Monoclinic MoReTe4 from first principles

MoReTe4 was built from MoReS4 (Cm; itself made from MoS2 by substitution) by replacing S by Te.

How was it computed?
rev-vdW-DF2: plane-wave DFT (VASP), gave the structure

Computing times, on virtual CPUs of a shared server
Method | k-points | One run
rev-vdW-DF2 (VASP) | 11×6×11 | 2.3 min on 6 CPUs
r2SCAN+rVV10 (VASP) | 11×6×11 | 4.3 min on 6 CPUs
One run is the wall time to compute the 6-atom cell from scratch, at fixed geometry with those k-points, plus any analysis of its bands, orbitals and charges, which differs between methods.

A machine-learned potential finds that this structure, once disturbed, distorts and gains at least 9 meV per atom. The density of states is a broadened average over interpolated bands, and can be 20% or more from the value at the Fermi level itself.

What does the calculation predict?
Formation energy (eV/atom): rev-vdW-DF2 gives −0.039
Volume per atom (Å³): rev-vdW-DF2 gives 25.76
Density of states at E_F (states/eV per atom): rev-vdW-DF2 gives 0.42

It has no band gap in rev-vdW-DF2, and the states at the Fermi level are mainly Re d and Mo d.

Where are the atoms?
{"space_group": "Cm (No. 8)", "abc_angstrom": [14.754, 3.416, 6.228], "angles": [90, 99.98, 90], "sites": [["Te", "2a", 0.8888, 0, 0.2827], ["Te", "2a", 0.1123, 0, 0.3729], ["Te", "2a", 0.3618, 0, 0.7764], ["Te", "2a", 0.6384, 0, 0.8941], ["Mo", "2a", 0, 0, 0.9529], ["Re", "2a", 0.5009, 0, 0.5549]]}